Relaxed structures: BaSiO3

In BaSiO3, a fraction x of the Ba atoms was replaced by Sr. Every composition used one cell of 15 atoms with 3 of these sites, and the atoms and the lattice relaxed.

BaSiO3 (R-3m), relaxed in PBEsol (GPAW):
{"group": "R-3m", "cell": {"a": 5.541, "c": 20.039}, "sites": [["Ba", "3a", 0, 0, 0], ["Ba", "6c", 0, 0, 0.2136], ["O", "9e", 0, 0.5, 0], ["O", "18h", 0.0471, 0.5235, 0.2251], ["Si", "3b", 0, 0, 0.5], ["Si", "6c", 0, 0, 0.3803]]}

Ba2SrSi3O9 (R-3m), relaxed in PBEsol (GPAW):
{"group": "R-3m", "cell": {"a": 5.469, "c": 19.955}, "sites": [["Ba", "6c", 0, 0, 0.2137], ["O", "9e", 0, 0.5, 0], ["O", "18h", 0.0432, 0.5216, 0.2256], ["Si", "3b", 0, 0, 0.5], ["Si", "6c", 0, 0, 0.3799], ["Sr", "3a", 0, 0, 0]]}

Ba2SrSi3O9 (R-3m), relaxed in r2SCAN (VASP):
{"group": "R-3m", "cell": {"a": 5.477, "c": 19.889}, "sites": [["Ba", "6c", 0, 0, 0.2133], ["O", "9e", 0, 0.5, 0], ["O", "18h", 0.0465, 0.5233, 0.2255], ["Si", "3b", 0, 0, 0.5], ["Si", "6c", 0, 0, 0.3799], ["Sr", "3a", 0, 0, 0]]}

BaSr2Si3O9 (R3m), relaxed in PBEsol (GPAW):
{"group": "R3m", "cell": {"a": 5.396, "c": 19.85}, "sites": [["Ba", "3a", 0, 0, 0.7866], ["O", "9b", 0.0029, 0.5015, 0.9991], ["O", "9b", 0.0392, 0.5196, 0.2256], ["O", "9b", 0.1859, 0.3717, 0.1086], ["Si", "3a", 0, 0, 0.3799], ["Si", "3a", 0, 0, 0.5001], ["Si", "3a", 0, 0, 0.6201], ["Sr", "3a", 0, 0, 0.2145], ["Sr", "3a", 0, 0, 0.999]]}

BaSr2Si3O9 (R3m), relaxed in r2SCAN (VASP):
{"group": "R3m", "cell": {"a": 5.404, "c": 19.778}, "sites": [["Ba", "3a", 0, 0, 0.7869], ["O", "9b", 0.0029, 0.5014, 0.9992], ["O", "9b", 0.0425, 0.5213, 0.2255], ["O", "9b", 0.1875, 0.375, 0.1086], ["Si", "3a", 0, 0, 0.3797], ["Si", "3a", 0, 0, 0.5001], ["Si", "3a", 0, 0, 0.6201], ["Sr", "3a", 0, 0, 0.214], ["Sr", "3a", 0, 0, 0.9992]]}

SrSiO3 (R-3m), relaxed in PBEsol (GPAW):
{"group": "R-3m", "cell": {"a": 5.314, "c": 19.735}, "sites": [["O", "9e", 0, 0.5, 0], ["O", "18h", 0.0338, 0.5169, 0.2247], ["Si", "3b", 0, 0, 0.5], ["Si", "6c", 0, 0, 0.38], ["Sr", "3a", 0, 0, 0], ["Sr", "6c", 0, 0, 0.2133]]}

SrSiO3 (R-3m), relaxed in r2SCAN (VASP):
{"group": "R-3m", "cell": {"a": 5.323, "c": 19.657}, "sites": [["O", "9e", 0, 0.5, 0], ["O", "18h", 0.0372, 0.5186, 0.2247], ["Si", "3b", 0, 0, 0.5], ["Si", "6c", 0, 0, 0.3798], ["Sr", "3a", 0, 0, 0], ["Sr", "6c", 0, 0, 0.213]]}
